Relaxed structures: KCu4As2

Biaxial strain was applied to KCu4As2 in the (0001) plane. Positive strain is tensile. Indices refer to the conventional cell of the ordered crystal (R-3m). The atoms and the rest of the lattice relaxed, so that the only stress is the imposed one.

KCu4As2 (R-3m), relaxed in PBE (VASP):
{"group": "R-3m", "cell": {"a": 4.14, "c": 26.208}, "sites": [["As", "6c", 0, 0, 0.2409], ["Cu", "6c", 0, 0, 0.1456], ["Cu", "6c", 0, 0, 0.4465], ["K", "3a", 0, 0, 0]]}

KCu4As2 (R-3m), -1.5% biaxial strain in the (0001) plane, relaxed in PBE (VASP):
{"group": "R-3m", "cell": {"a": 4.078, "c": 26.442}, "sites": [["As", "6c", 0, 0, 0.2412], ["Cu", "6c", 0, 0, 0.146], ["Cu", "6c", 0, 0, 0.4459], ["K", "3a", 0, 0, 0]]}

KCu4As2 (R-3m), +1.5% biaxial strain in the (0001) plane, relaxed in PBE (VASP):
{"group": "R-3m", "cell": {"a": 4.202, "c": 25.997}, "sites": [["As", "6c", 0, 0, 0.2406], ["Cu", "6c", 0, 0, 0.1451], ["Cu", "6c", 0, 0, 0.447], ["K", "3a", 0, 0, 0]]}

KCu4As2 (R-3m), +3% biaxial strain in the (0001) plane, relaxed in PBE (VASP):
{"group": "R-3m", "cell": {"a": 4.265, "c": 25.796}, "sites": [["As", "6c", 0, 0, 0.2404], ["Cu", "6c", 0, 0, 0.1447], ["Cu", "6c", 0, 0, 0.4474], ["K", "3a", 0, 0, 0]]}

KCu4As2 (R-3m), +3% biaxial strain in the (0001) plane, other dimensions held, relaxed in PBE (VASP):
{"group": "R-3m", "cell": {"a": 4.265, "c": 26.218}, "sites": [["As", "6c", 0, 0, 0.2396], ["Cu", "6c", 0, 0, 0.1452], ["Cu", "6c", 0, 0, 0.448], ["K", "3a", 0, 0, 0]]}
